Relaxed structures: ZrTa2C

Films of ZrTa2C with (100) faces were cut to different thicknesses. Each has the bulk's composition, and bare surfaces. Indices refer to the conventional cell of the ordered crystal (Cmmm). The in-plane lattice was held at the bulk's, and all atoms relaxed.

The (100) surface of ZrTa2C (Cmmm), 4.8 Å film, relaxed in r2SCAN (VASP):
8
Lattice="8.7322 0 0 0 3.0846 0 0 0 15.3907" pbc="T T F"
C 0 0 6.325
Ta 1.462 1.542 6.514
Ta 7.27 1.542 6.514
Zr 4.366 0 6.615
Zr 0 0 8.775
Ta 2.904 1.542 8.877
Ta 5.828 1.542 8.877
C 4.366 0 9.066

The (100) surface of ZrTa2C (Cmmm), 4.8 Å film, relaxed in PBEsol (VASP):
8
Lattice="8.697 0 0 0 3.0605 0 0 0 15.3907" pbc="T T F"
C 0 0 6.325
Ta 1.459 1.53 6.519
Ta 7.238 1.53 6.519
Zr 4.349 0 6.642
Zr 0 0 8.748
Ta 2.889 1.53 8.872
Ta 5.808 1.53 8.872
C 4.349 0 9.066

The (100) surface of ZrTa2C (Cmmm), 7.2 Å film, relaxed in r2SCAN (VASP):
12
Lattice="8.7322 0 0 0 3.0846 0 0 0 17.7814" pbc="T T F"
C 0 0 6.337
Ta 1.448 1.542 6.529
Ta 7.285 1.542 6.529
Zr 4.366 0 6.587
Zr 0 0 8.891
C 4.366 0 8.891
Ta 2.853 1.542 8.891
Ta 5.879 1.542 8.891
Zr 4.366 0 11.194
Ta 1.448 1.542 11.252
Ta 7.285 1.542 11.252
C 0 0 11.444

The (100) surface of ZrTa2C (Cmmm), 7.2 Å film, relaxed in PBEsol (VASP):
12
Lattice="8.697 0 0 0 3.0605 0 0 0 17.7814" pbc="T T F"
C 0 0 6.368
Zr 4.349 0 6.618
Ta 1.447 1.53 6.551
Ta 7.25 1.53 6.551
Zr 0 0 8.891
C 4.349 0 8.891
Ta 2.84 1.53 8.891
Ta 5.857 1.53 8.891
Zr 4.349 0 11.164
Ta 1.447 1.53 11.23
Ta 7.25 1.53 11.23
C 0 0 11.413

The (100) surface of ZrTa2C (Cmmm), 9.6 Å film, relaxed in r2SCAN (VASP):
16
Lattice="8.7322 0 0 0 3.0846 0 0 0 20.1721" pbc="T T F"
C 0 0 6.32
Ta 1.446 1.542 6.527
Ta 7.286 1.542 6.527
Zr 4.366 0 6.556
Zr 0 0 8.887
C 4.366 0 8.886
Ta 2.859 1.542 8.881
Ta 5.874 1.542 8.881
C 0 0 11.286
Zr 4.366 0 11.286
Ta 1.508 1.542 11.291
Ta 7.225 1.542 11.291
Zr 0 0 13.616
Ta 2.92 1.542 13.645
Ta 5.812 1.542 13.645
C 4.366 0 13.852

The (100) surface of ZrTa2C (Cmmm), 9.6 Å film, relaxed in PBEsol (VASP):
16
Lattice="8.697 0 0 0 3.0605 0 0 0 20.1721" pbc="T T F"
C 0 0 6.357
Zr 4.349 0 6.611
Ta 1.444 1.53 6.561
Ta 7.253 1.53 6.561
Zr 0 0 8.895
C 4.349 0 8.915
Ta 2.844 1.53 8.897
Ta 5.853 1.53 8.897
C 0 0 11.257
Zr 4.349 0 11.277
Ta 1.505 1.53 11.275
Ta 7.192 1.53 11.275
Zr 0 0 13.561
Ta 2.904 1.53 13.611
Ta 5.793 1.53 13.611
C 4.349 0 13.815
